Relaxed structures: Nb6Fe7

Biaxial strain was applied to Nb6Fe7 in the (0001) plane. Positive strain is tensile. The atoms and the rest of the lattice relaxed, so that the only stress is the imposed one.

Nb6Fe7 (R-3m), spin-polarized, relaxed in PBE (VASP):
{"group": "R-3m", "cell": {"a": 4.867, "c": 26.631}, "sites": [["Fe", "3a", 0, 0, 0], ["Fe", "18h", 0.0003, 0.5001, 0.4079], ["Nb", "6c", 0, 0, 0.1664], ["Nb", "6c", 0, 0, 0.3482], ["Nb", "6c", 0, 0, 0.4508]]}

Nb6Fe7 (R-3m), -1% biaxial strain in the (0001) plane, spin-polarized, relaxed in PBE (VASP):
{"group": "R-3m", "cell": {"a": 4.818, "c": 26.844}, "sites": [["Fe", "3a", 0, 0, 0], ["Fe", "18h", 0.0004, 0.5002, 0.4077], ["Nb", "6c", 0, 0, 0.1661], ["Nb", "6c", 0, 0, 0.3484], ["Nb", "6c", 0, 0, 0.4508]]}

Nb6Fe7 (R-3m), +1% biaxial strain in the (0001) plane, spin-polarized, relaxed in PBE (VASP):
{"group": "R-3m", "cell": {"a": 4.916, "c": 26.418}, "sites": [["Fe", "3a", 0, 0, 0], ["Fe", "18h", 0.0002, 0.5001, 0.4081], ["Nb", "6c", 0, 0, 0.1665], ["Nb", "6c", 0, 0, 0.348], ["Nb", "6c", 0, 0, 0.4509]]}

Nb6Fe7 (R-3m), +2% biaxial strain in the (0001) plane, spin-polarized, relaxed in PBE (VASP):
{"group": "R-3m", "cell": {"a": 4.964, "c": 26.202}, "sites": [["Fe", "3a", 0, 0, 0], ["Fe", "18h", 0.0002, 0.5001, 0.4082], ["Nb", "6c", 0, 0, 0.1665], ["Nb", "6c", 0, 0, 0.3477], ["Nb", "6c", 0, 0, 0.4509]]}

Nb6Fe7 (R-3m), +2% biaxial strain in the (0001) plane, other dimensions held, spin-polarized, relaxed in PBE (VASP):
{"group": "R-3m", "cell": {"a": 4.964, "c": 26.629}, "sites": [["Fe", "3a", 0, 0, 0], ["Fe", "18h", 0, 0.5, 0.4081], ["Nb", "6c", 0, 0, 0.1667], ["Nb", "6c", 0, 0, 0.3479], ["Nb", "6c", 0, 0, 0.451]]}
